Crystal record: La2ZnGa3Al4 (P-4m2)

The starting structure is a calculated one from the Alexandria database (agm004532714).

Method
Our DFT code relaxed the cell in r2SCAN, with our DFT code's soft PAW datasets, plane waves to 500 eV, Gaussian smearing of 0.1 eV. A copy was also relaxed with PBEsol (our DFT code), the machine-learned potential PET-OMAD-S and vdW-DF3-opt1 (Quantum ESPRESSO).

Computing times, on virtual CPUs of a shared Intel Xeon server
Method | k-points | One run
r2SCAN (our DFT code) | 8×8×3 | 1.8 min on 1 CPU
PBEsol (our DFT code) | 8×8×3 | 61 s on 1 CPU
vdW-DF3-opt1 (Quantum ESPRESSO) | 8×8×3 | not given
r2SCAN+SOC (our DFT code) | 8×8×3 | 2.5 min on 2 CPUs
HISS (our DFT code) | 8×8×3 | 2.2 min on 6 CPUs
HSE06 (our DFT code) | 8×8×3 | 2.3 min on 6 CPUs
PET-OMAD-S | n/a | under 1 s on 1 CPU
One run is the wall time to compute the 10-atom cell from scratch, at fixed geometry with those k-points, plus any analysis of its bands, orbitals and charges, which differs between methods.

vdW-DF3-opt1 is a nonlocal van der Waals functional of the third generation, whose exchange and kernel were fitted together to molecular dimers. The density of states is a broadened average over interpolated bands, and can be 20% or more from the value at the Fermi level itself.

Structure
The crystal is tetragonal (P-4m2). Its primitive cell in fractional coordinates:
a, b, c = 4.367, 4.367, 10.644 Å; α, β, γ = 90°, 90°, 90°
Al 0.5 0.5 0.5
Al 0 0 0.5
Al 0 0.5 0.8727
Al 0.5 0 0.1273
Zn 0 0 0
Ga 0.5 0.5 0
Ga 0 0.5 0.6361
Ga 0.5 0 0.3639
La 0 0.5 0.2439
La 0.5 0 0.7561

Stability
At 0 K, PBEsol finds an imaginary vibration in a supercell of 180 atoms, which may only come from too few k-points.

Properties
Formation energy (eV/atom): r2SCAN gives −0.514, PBEsol gives −0.469, PET-OMAD-S gives −0.399, vdW-DF3-opt1 gives −0.483
Volume per atom (Å³): r2SCAN gives 20.30, PBEsol gives 19.79, PET-OMAD-S gives 19.63, vdW-DF3-opt1 gives 19.89
Bulk modulus (GPa): PBEsol gives 78
Density of states at E_F (states/eV per atom): r2SCAN gives 0.39, PBEsol gives 0.44, vdW-DF3-opt1 gives 0.43

It has no band gap in r2SCAN. It has none in HISS or HSE06 either.